Relaxed structures: InGa6P7

Biaxial strain was applied to InGa6P7 in the (001) plane. Positive strain is tensile. The atoms and the rest of the lattice relaxed, so that the only stress is the imposed one.

InGa6P7 (Imm2), +0.8% biaxial strain in the (001) plane, relaxed in PBEsol:
{"group": "Imm2", "cell": {"a": 3.916, "b": 27.466, "c": 5.46}, "sites": [["Ga", "4d", 0, 0.1457, 0.0009], ["Ga", "4d", 0, 0.2857, 0.0017], ["Ga", "4d", 0, 0.4255, 0.9989], ["In", "2a", 0, 0, 0.9999], ["P", "2b", 0, 0.5, 0.2151], ["P", "4d", 0, 0.0767, 0.2567], ["P", "4d", 0, 0.2156, 0.2543], ["P", "4d", 0, 0.3558, 0.255]]}

InGa6P7 (Imm2), +0.8% biaxial strain in the (001) plane, relaxed in r2SCAN:
{"group": "Imm2", "cell": {"a": 3.927, "b": 27.544, "c": 5.478}, "sites": [["Ga", "4d", 0, 0.1457, 0.0011], ["Ga", "4d", 0, 0.2856, 0.0019], ["Ga", "4d", 0, 0.4255, 0.9988], ["In", "2a", 0, 0, 0.9996], ["P", "2b", 0, 0.5, 0.2146], ["P", "4d", 0, 0.0768, 0.2568], ["P", "4d", 0, 0.2155, 0.2542], ["P", "4d", 0, 0.3558, 0.255]]}

InGa6P7 (Imm2), +1.6% biaxial strain in the (001) plane, relaxed in PBEsol:
{"group": "Imm2", "cell": {"a": 3.947, "b": 27.684, "c": 5.418}, "sites": [["Ga", "4d", 0, 0.1457, 0.999], ["Ga", "4d", 0, 0.2857, 0.9982], ["Ga", "4d", 0, 0.4255, 0.0011], ["In", "2a", 0, 0, 0.0003], ["P", "2b", 0, 0.5, 0.7851], ["P", "4d", 0, 0.0767, 0.7434], ["P", "4d", 0, 0.2155, 0.7457], ["P", "4d", 0, 0.3558, 0.745]]}

InGa6P7 (Imm2), +1.6% biaxial strain in the (001) plane, relaxed in r2SCAN:
{"group": "Imm2", "cell": {"a": 3.958, "b": 27.763, "c": 5.438}, "sites": [["Ga", "4d", 0, 0.1457, 0.0012], ["Ga", "4d", 0, 0.2856, 0.002], ["Ga", "4d", 0, 0.4255, 0.9988], ["In", "2a", 0, 0, 0.9994], ["P", "2b", 0, 0.5, 0.2145], ["P", "4d", 0, 0.0768, 0.2567], ["P", "4d", 0, 0.2155, 0.2543], ["P", "4d", 0, 0.3558, 0.255]]}

InGa6P7 (Imm2), +2.4% biaxial strain in the (001) plane, relaxed in PBEsol:
{"group": "Imm2", "cell": {"a": 3.979, "b": 27.902, "c": 5.376}, "sites": [["Ga", "4d", 0, 0.1457, 0.9988], ["Ga", "4d", 0, 0.2856, 0.9981], ["Ga", "4d", 0, 0.4255, 0.0012], ["In", "2a", 0, 0, 0.0005], ["P", "2b", 0, 0.5, 0.7853], ["P", "4d", 0, 0.0766, 0.7434], ["P", "4d", 0, 0.2155, 0.7456], ["P", "4d", 0, 0.3558, 0.7449]]}

InGa6P7 (Imm2), +2.4% biaxial strain in the (001) plane, relaxed in r2SCAN:
{"group": "Imm2", "cell": {"a": 3.989, "b": 27.981, "c": 5.398}, "sites": [["Ga", "4d", 0, 0.1457, 0.9986], ["Ga", "4d", 0, 0.2856, 0.9979], ["Ga", "4d", 0, 0.4255, 0.0013], ["In", "2a", 0, 0, 0.0008], ["P", "2b", 0, 0.5, 0.7857], ["P", "4d", 0, 0.0767, 0.7434], ["P", "4d", 0, 0.2155, 0.7456], ["P", "4d", 0, 0.3557, 0.7449]]}

InGa6P7 (Imm2), +2.4% biaxial strain in the (001) plane, other dimensions held, relaxed in PBEsol:
{"group": "Imm2", "cell": {"a": 3.979, "b": 27.902, "c": 5.501}, "sites": [["Ga", "4d", 0, 0.1456, 0.9987], ["Ga", "4d", 0, 0.2856, 0.998], ["Ga", "4d", 0, 0.4255, 0.0013], ["In", "2a", 0, 0, 0.0012], ["P", "2b", 0, 0.5, 0.7843], ["P", "4d", 0, 0.0766, 0.7434], ["P", "4d", 0, 0.2155, 0.7458], ["P", "4d", 0, 0.3558, 0.7451]]}

InGa6P7 (Imm2), +2.4% biaxial strain in the (001) plane, other dimensions held, relaxed in r2SCAN:
{"group": "Imm2", "cell": {"a": 3.989, "b": 27.981, "c": 5.517}, "sites": [["Ga", "4d", 0, 0.1456, 0.9985], ["Ga", "4d", 0, 0.2856, 0.9978], ["Ga", "4d", 0, 0.4255, 0.0014], ["In", "2a", 0, 0, 0.0015], ["P", "2b", 0, 0.5, 0.7848], ["P", "4d", 0, 0.0766, 0.7434], ["P", "4d", 0, 0.2155, 0.7458], ["P", "4d", 0, 0.3558, 0.7451]]}
